Relaxed structures: PbF3

In PbF3, a fraction x of the F atoms was replaced by Cl. Every composition used one cell of 8 atoms with 6 of these sites, and the atoms and the lattice relaxed.

PbF3 (Fm-3m), relaxed in HSE06 (VASP):
{"group": "Fm-3m", "cell": {"a": 9.013}, "sites": [["F", "24e", 0, 0, 0.2298], ["Pb", "4a", 0, 0, 0], ["Pb", "4b", 0, 0, 0.5]]}

PbF3 (Fm-3m), relaxed in PBEsol (GPAW):
{"group": "Fm-3m", "cell": {"a": 8.951}, "sites": [["F", "24e", 0, 0, 0.233], ["Pb", "4a", 0, 0, 0], ["Pb", "4b", 0, 0, 0.5]]}

PbF3 (Fm-3m), relaxed in LDA (VASP):
{"group": "Fm-3m", "cell": {"a": 8.849}, "sites": [["F", "24e", 0, 0, 0.2366], ["Pb", "4a", 0, 0, 0], ["Pb", "4b", 0, 0, 0.5]]}

Pb2ClF5 (I4mm), relaxed in PBEsol (GPAW):
{"group": "I4mm", "cell": {"a": 6.242, "c": 9.895}, "sites": [["Cl", "2a", 0, 0, 0.7607], ["F", "2a", 0, 0, 0.2185], ["F", "8c", 0.2382, 0.2382, 0.0136], ["Pb", "2a", 0, 0, 0.007], ["Pb", "2a", 0, 0, 0.4593]]}

Pb2ClF5 (I4mm), relaxed in r2SCAN (VASP):
{"group": "I4mm", "cell": {"a": 6.247, "c": 10.025}, "sites": [["Cl", "2a", 0, 0, 0.7639], ["F", "2a", 0, 0, 0.2153], ["F", "8c", 0.2382, 0.2382, 0.0148], ["Pb", "2a", 0, 0, 0.0066], ["Pb", "2a", 0, 0, 0.4549]]}

PbCl2F (I4/mmm), unstable to distortion according to a learned potential, relaxed in PBEsol (GPAW):
{"group": "I4/mmm", "cell": {"a": 7.523, "c": 8.949}, "sites": [["Cl", "8h", 0.2367, 0.2367, 0], ["F", "4e", 0, 0, 0.2395], ["Pb", "2a", 0, 0, 0], ["Pb", "2b", 0, 0, 0.5]]}

PbCl2F (I4/mmm), unstable to distortion according to a learned potential, relaxed in r2SCAN (VASP):
{"group": "I4/mmm", "cell": {"a": 7.595, "c": 8.986}, "sites": [["Cl", "8h", 0.2345, 0.2345, 0], ["F", "4e", 0, 0, 0.2386], ["Pb", "2a", 0, 0, 0], ["Pb", "2b", 0, 0, 0.5]]}

PbCl2F (I4/mmm), unstable to distortion according to a learned potential, relaxed in LDA (VASP):
{"group": "I4/mmm", "cell": {"a": 7.446, "c": 8.869}, "sites": [["Cl", "8h", 0.2389, 0.2389, 0], ["F", "4e", 0, 0, 0.2421], ["Pb", "2a", 0, 0, 0], ["Pb", "2b", 0, 0, 0.5]]}

Pb2Cl5F (I4mm), unstable to distortion according to a learned potential, relaxed in PBEsol (GPAW):
{"group": "I4mm", "cell": {"a": 7.394, "c": 9.987}, "sites": [["Cl", "2a", 0, 0, 0.2529], ["Cl", "8c", 0.2411, 0.2411, 0.9752], ["F", "2a", 0, 0, 0.7832], ["Pb", "2a", 0, 0, 0.0045], ["Pb", "2a", 0, 0, 0.5584]]}

Pb2Cl5F (I4mm), unstable to distortion according to a learned potential, relaxed in r2SCAN (VASP):
{"group": "I4mm", "cell": {"a": 7.463, "c": 10.064}, "sites": [["Cl", "2a", 0, 0, 0.2497], ["Cl", "8c", 0.2393, 0.2393, 0.9759], ["F", "2a", 0, 0, 0.784], ["Pb", "2a", 0, 0, 0.0035], ["Pb", "2a", 0, 0, 0.5592]]}

PbCl3 (Fm-3m), unstable to distortion according to a learned potential, relaxed in HSE06 (VASP):
{"group": "Fm-3m", "cell": {"a": 10.748}, "sites": [["Cl", "24e", 0, 0, 0.2638], ["Pb", "4a", 0, 0, 0], ["Pb", "4b", 0, 0, 0.5]]}

PbCl3 (Fm-3m), unstable to distortion according to a learned potential, relaxed in PBEsol (GPAW):
{"group": "Fm-3m", "cell": {"a": 10.641}, "sites": [["Cl", "24e", 0, 0, 0.2596], ["Pb", "4a", 0, 0, 0], ["Pb", "4b", 0, 0, 0.5]]}

PbCl3 (Fm-3m), unstable to distortion according to a learned potential, relaxed in r2SCAN (VASP):
{"group": "Fm-3m", "cell": {"a": 10.741}, "sites": [["Cl", "24e", 0, 0, 0.2616], ["Pb", "4a", 0, 0, 0], ["Pb", "4b", 0, 0, 0.5]]}

PbCl3 (Fm-3m), unstable to distortion according to a learned potential, relaxed in LDA (VASP):
{"group": "Fm-3m", "cell": {"a": 10.543}, "sites": [["Cl", "24e", 0, 0, 0.2577], ["Pb", "4a", 0, 0, 0], ["Pb", "4b", 0, 0, 0.5]]}
